Relaxed structures: ScAgSnS4

In ScAgSnS4, one Sn atom in 4 was replaced by Al, Ge or Bi. All runs used one cell of 28 atoms, in which the atoms and the lattice relaxed.

Al substituting for Sn in ScAgSnS4 (Imma), 1 in 4, relaxed in r2SCAN:
{"group": "P2/m", "cell": {"a": 7.503, "b": 7.543, "c": 10.771, "beta": 90.51}, "sites": [["Ag", "2m", 0.257, 0, 0.3656], ["Ag", "2n", 0.243, 0.5, 0.1252], ["Al", "1d", 0.5, 0, 0], ["S", "2m", 0.0206, 0, 0.761], ["S", "2m", 0.4858, 0, 0.7748], ["S", "2n", 0.0215, 0.5, 0.7386], ["S", "2n", 0.4871, 0.5, 0.738], ["S", "4o", 0.2506, 0.2651, 0.5092], ["S", "4o", 0.2597, 0.2243, 0.9946], ["Sc", "4o", 0.2562, 0.248, 0.7558], ["Sn", "1a", 0, 0, 0], ["Sn", "1f", 0, 0.5, 0.5], ["Sn", "1h", 0.5, 0.5, 0.5]]}

Al substituting for Sn in ScAgSnS4 (Imma), 1 in 4, relaxed in PBEsol:
{"group": "P2/m", "cell": {"a": 7.449, "b": 7.443, "c": 10.683, "beta": 90.44}, "sites": [["Ag", "2m", 0.2558, 0, 0.3658], ["Ag", "2n", 0.2435, 0.5, 0.1265], ["Al", "1d", 0.5, 0, 0], ["S", "2m", 0.0201, 0, 0.7589], ["S", "2m", 0.4878, 0, 0.7735], ["S", "2n", 0.021, 0.5, 0.7407], ["S", "2n", 0.4879, 0.5, 0.7397], ["S", "4o", 0.2506, 0.2614, 0.5097], ["S", "4o", 0.2608, 0.2269, 0.995], ["Sc", "4o", 0.2565, 0.2479, 0.756], ["Sn", "1a", 0, 0, 0], ["Sn", "1f", 0, 0.5, 0.5], ["Sn", "1h", 0.5, 0.5, 0.5]]}

Al substituting for Sn in ScAgSnS4 (Imma), 1 in 4, relaxed in r2SCAN+D3(BJ)-ATM:
{"group": "P2/m", "cell": {"a": 7.47, "b": 7.507, "c": 10.73, "beta": 90.53}, "sites": [["Ag", "2m", 0.2571, 0, 0.3659], ["Ag", "2n", 0.2426, 0.5, 0.1249], ["Al", "1d", 0.5, 0, 0], ["S", "2m", 0.0201, 0, 0.7607], ["S", "2m", 0.4865, 0, 0.7747], ["S", "2n", 0.0211, 0.5, 0.7388], ["S", "2n", 0.4879, 0.5, 0.7382], ["S", "4o", 0.2506, 0.2644, 0.5092], ["S", "4o", 0.2599, 0.2248, 0.9948], ["Sc", "4o", 0.2563, 0.2481, 0.7558], ["Sn", "1a", 0, 0, 0], ["Sn", "1f", 0, 0.5, 0.5], ["Sn", "1h", 0.5, 0.5, 0.5]]}

Al substituting for Sn in ScAgSnS4 (Imma), 1 in 4, relaxed in HSE06:
{"group": "P2/m", "cell": {"a": 7.49, "b": 7.579, "c": 10.751, "beta": 90.49}, "sites": [["Ag", "2m", 0.2567, 0, 0.3662], ["Ag", "2n", 0.2429, 0.5, 0.1234], ["Al", "1d", 0.5, 0, 0], ["S", "2m", 0.0221, 0, 0.7618], ["S", "2m", 0.4842, 0, 0.7749], ["S", "2n", 0.0227, 0.5, 0.7374], ["S", "2n", 0.4861, 0.5, 0.7369], ["S", "4o", 0.2506, 0.2678, 0.5091], ["S", "4o", 0.2592, 0.2218, 0.9948], ["Sc", "4o", 0.2562, 0.2485, 0.7557], ["Sn", "1a", 0, 0, 0], ["Sn", "1f", 0, 0.5, 0.5], ["Sn", "1h", 0.5, 0.5, 0.5]]}

Ge substituting for Sn in ScAgSnS4 (Imma), 1 in 4, relaxed in r2SCAN:
{"group": "P2/m", "cell": {"a": 7.571, "b": 7.56, "c": 10.712, "beta": 90.28}, "sites": [["Ag", "2m", 0.2551, 0, 0.3624], ["Ag", "2n", 0.2483, 0.5, 0.127], ["Ge", "1d", 0.5, 0, 0], ["S", "2m", 0.0219, 0, 0.762], ["S", "2m", 0.4844, 0, 0.7753], ["S", "2n", 0.0211, 0.5, 0.7404], ["S", "2n", 0.4831, 0.5, 0.7376], ["S", "4o", 0.2505, 0.2658, 0.507], ["S", "4o", 0.2611, 0.2243, 0.9956], ["Sc", "4o", 0.2531, 0.2504, 0.7527], ["Sn", "1a", 0, 0, 0], ["Sn", "1f", 0, 0.5, 0.5], ["Sn", "1h", 0.5, 0.5, 0.5]]}

Ge substituting for Sn in ScAgSnS4 (Imma), 1 in 4, relaxed in PBEsol:
{"group": "P2/m", "cell": {"a": 7.514, "b": 7.463, "c": 10.629, "beta": 90.2}, "sites": [["Ag", "2m", 0.2553, 0, 0.3617], ["Ag", "2n", 0.2493, 0.5, 0.1279], ["Ge", "1d", 0.5, 0, 0], ["S", "2m", 0.021, 0, 0.7595], ["S", "2m", 0.4845, 0, 0.7732], ["S", "2n", 0.0199, 0.5, 0.743], ["S", "2n", 0.483, 0.5, 0.7398], ["S", "4o", 0.2506, 0.262, 0.5069], ["S", "4o", 0.2616, 0.2272, 0.9955], ["Sc", "4o", 0.2526, 0.2504, 0.7526], ["Sn", "1a", 0, 0, 0], ["Sn", "1f", 0, 0.5, 0.5], ["Sn", "1h", 0.5, 0.5, 0.5]]}

Ge substituting for Sn in ScAgSnS4 (Imma), 1 in 4, relaxed in r2SCAN+D3(BJ)-ATM:
{"group": "P2/m", "cell": {"a": 7.54, "b": 7.524, "c": 10.669, "beta": 90.28}, "sites": [["Ag", "2m", 0.2554, 0, 0.3626], ["Ag", "2n", 0.2482, 0.5, 0.1266], ["Ge", "1d", 0.5, 0, 0], ["S", "2m", 0.0214, 0, 0.7616], ["S", "2m", 0.4847, 0, 0.775], ["S", "2n", 0.0205, 0.5, 0.7408], ["S", "2n", 0.4836, 0.5, 0.7379], ["S", "4o", 0.2505, 0.2651, 0.5068], ["S", "4o", 0.2612, 0.2248, 0.9957], ["Sc", "4o", 0.253, 0.2504, 0.7527], ["Sn", "1a", 0, 0, 0], ["Sn", "1f", 0, 0.5, 0.5], ["Sn", "1h", 0.5, 0.5, 0.5]]}

Ge substituting for Sn in ScAgSnS4 (Imma), 1 in 4, relaxed in HSE06:
{"group": "P2/m", "cell": {"a": 7.555, "b": 7.573, "c": 10.726, "beta": 90.26}, "sites": [["Ag", "2m", 0.2545, 0, 0.3632], ["Ag", "2n", 0.2484, 0.5, 0.1268], ["Ge", "1d", 0.5, 0, 0], ["S", "2m", 0.0227, 0, 0.7637], ["S", "2m", 0.484, 0, 0.777], ["S", "2n", 0.0219, 0.5, 0.7388], ["S", "2n", 0.4823, 0.5, 0.7362], ["S", "4o", 0.2504, 0.2682, 0.5075], ["S", "4o", 0.2615, 0.2219, 0.9952], ["Sc", "4o", 0.2532, 0.2504, 0.7528], ["Sn", "1a", 0, 0, 0], ["Sn", "1f", 0, 0.5, 0.5], ["Sn", "1h", 0.5, 0.5, 0.5]]}

Ge substituting for Sn in ScAgSnS4 (Imma), 1 in 4, relaxed in HISS:
{"group": "P2/m", "cell": {"a": 7.51, "b": 7.562, "c": 10.689, "beta": 90.28}, "sites": [["Ag", "2m", 0.2545, 0, 0.3645], ["Ag", "2n", 0.2483, 0.5, 0.1256], ["Ge", "1d", 0.5, 0, 0], ["S", "2m", 0.0223, 0, 0.7649], ["S", "2m", 0.4847, 0, 0.7784], ["S", "2n", 0.0215, 0.5, 0.7375], ["S", "2n", 0.4828, 0.5, 0.7351], ["S", "4o", 0.2504, 0.27, 0.5073], ["S", "4o", 0.2615, 0.2202, 0.9954], ["Sc", "4o", 0.2533, 0.2503, 0.7529], ["Sn", "1a", 0, 0, 0], ["Sn", "1f", 0, 0.5, 0.5], ["Sn", "1h", 0.5, 0.5, 0.5]]}

Bi substituting for Sn in ScAgSnS4 (Imma), 1 in 4, spin-polarized, relaxed in r2SCAN:
{"group": "P2/m", "cell": {"a": 7.694, "b": 7.57, "c": 10.879, "beta": 90.99}, "sites": [["Ag", "2m", 0.2476, 0, 0.632], ["Ag", "2n", 0.2543, 0.5, 0.8609], ["Bi", "1d", 0.5, 0, 0], ["S", "2m", 0.0153, 0, 0.237], ["S", "2m", 0.4695, 0, 0.2537], ["S", "2n", 0.0169, 0.5, 0.2675], ["S", "2n", 0.4767, 0.5, 0.2634], ["S", "4o", 0.2333, 0.2449, 0.0125], ["S", "4o", 0.2497, 0.2688, 0.4931], ["Sc", "4o", 0.2462, 0.2479, 0.2513], ["Sn", "1a", 0, 0, 0], ["Sn", "1f", 0, 0.5, 0.5], ["Sn", "1h", 0.5, 0.5, 0.5]]}

Bi substituting for Sn in ScAgSnS4 (Imma), 1 in 4, spin-polarized, relaxed in PBEsol:
{"group": "P2/m", "cell": {"a": 7.637, "b": 7.456, "c": 10.79, "beta": 90.95}, "sites": [["Ag", "2m", 0.2468, 0, 0.6319], ["Ag", "2n", 0.2526, 0.5, 0.8602], ["Bi", "1d", 0.5, 0, 0], ["S", "2m", 0.0148, 0, 0.2393], ["S", "2m", 0.4718, 0, 0.2557], ["S", "2n", 0.017, 0.5, 0.2659], ["S", "2n", 0.479, 0.5, 0.261], ["S", "4o", 0.2328, 0.2494, 0.013], ["S", "4o", 0.2497, 0.265, 0.4922], ["Sc", "4o", 0.2474, 0.2476, 0.25], ["Sn", "1a", 0, 0, 0], ["Sn", "1f", 0, 0.5, 0.5], ["Sn", "1h", 0.5, 0.5, 0.5]]}

Bi substituting for Sn in ScAgSnS4 (Imma), 1 in 4, spin-polarized, relaxed in r2SCAN+D3(BJ)-ATM:
{"group": "P2/m", "cell": {"a": 7.661, "b": 7.543, "c": 10.818, "beta": 90.9}, "sites": [["Ag", "2m", 0.2473, 0, 0.6318], ["Ag", "2n", 0.2541, 0.5, 0.8608], ["Bi", "1d", 0.5, 0, 0], ["S", "2m", 0.0158, 0, 0.2377], ["S", "2m", 0.4712, 0, 0.2536], ["S", "2n", 0.0171, 0.5, 0.2668], ["S", "2n", 0.4772, 0.5, 0.2628], ["S", "4o", 0.2336, 0.2452, 0.0117], ["S", "4o", 0.2497, 0.2683, 0.4933], ["Sc", "4o", 0.2464, 0.2481, 0.2511], ["Sn", "1a", 0, 0, 0], ["Sn", "1f", 0, 0.5, 0.5], ["Sn", "1h", 0.5, 0.5, 0.5]]}
